Tetragonal Zr5RhZn4 from first principles

The starting structure is a calculated one from the Alexandria database (agm003645311).

How was it computed?
The geometry is from r2SCAN (our DFT code, 500 eV cutoff) under symmetry constraints. Single-point runs followed with the hybrid HSE06 (our DFT code). Values from PBEsol (our DFT code) and the machine-learned potential PET-OMat-S follow a separate relaxation.

Computing times, on virtual CPUs of a shared AMD EPYC server
Method | k-points | One run
r2SCAN (our DFT code) | 10×10×2 | 72 s on 1 CPU
r2SCAN (VASP) | 10×10×2 | not given
PBEsol (our DFT code) | 10×10×2 | 37 s on 1 CPU
r2SCAN+SOC (our DFT code) | 10×10×2 | 2.2 min on 2 CPUs
HSE06 (our DFT code) | 10×10×2 | 95 s on 6 CPUs
HISS (our DFT code) | 10×10×2 | 2.2 min on 6 CPUs
PET-OMat-S | n/a | under 1 s on 1 CPU
One run is the wall time to compute the 10-atom cell from scratch, at fixed geometry with those k-points, plus any analysis of its bands, orbitals and charges, which differs between methods.

HSE06 tends to make a metal's bands too wide and its moments too large, so a GGA is often nearer to measurement. The density of states is a broadened average over interpolated bands, and can be 20% or more from the value at the Fermi level itself.

What does the calculation predict?
Property | r2SCAN | HSE06 | PBEsol | PET-OMat-S
Formation energy (eV/atom) | −0.416 | n/a | −0.389 | −0.381
Volume per atom (Å³) | 18.20 | n/a | 17.72 | 18.49
Bulk modulus (GPa) | n/a | n/a | 128 | 112
Density of states at E_F (states/eV per atom) | 0.48 | 0.38 | 0.51 | n/a
Shear modulus (GPa) | n/a | n/a | 38 | 33
Debye temperature from elasticity (K) | n/a | n/a | 287 | 268
Highest phonon at Γ (cm⁻¹) | n/a | n/a | 215 | 200

It has no band gap in r2SCAN, and the states at the Fermi level are mainly Zr d. It has none in HSE06 or HISS either.

What is known of its stability?
At 0 K, PBEsol finds no imaginary vibration at the zone centre.

Where are the atoms?
The crystal is tetragonal (P4/mmm). Its primitive cell in extended XYZ format, in Å:
10
Lattice="3.3325 0 0 0 3.3325 0 0 0 16.3926" pbc="T T T"
Zn 1.666 1.666 1.65
Zn 1.666 1.666 14.743
Zn 1.666 1.666 4.952
Zn 1.666 1.666 11.441
Zr 0 0 0
Zr 0 0 3.307
Zr 0 0 13.086
Zr 0 0 6.614
Zr 0 0 9.779
Rh 1.666 1.666 8.196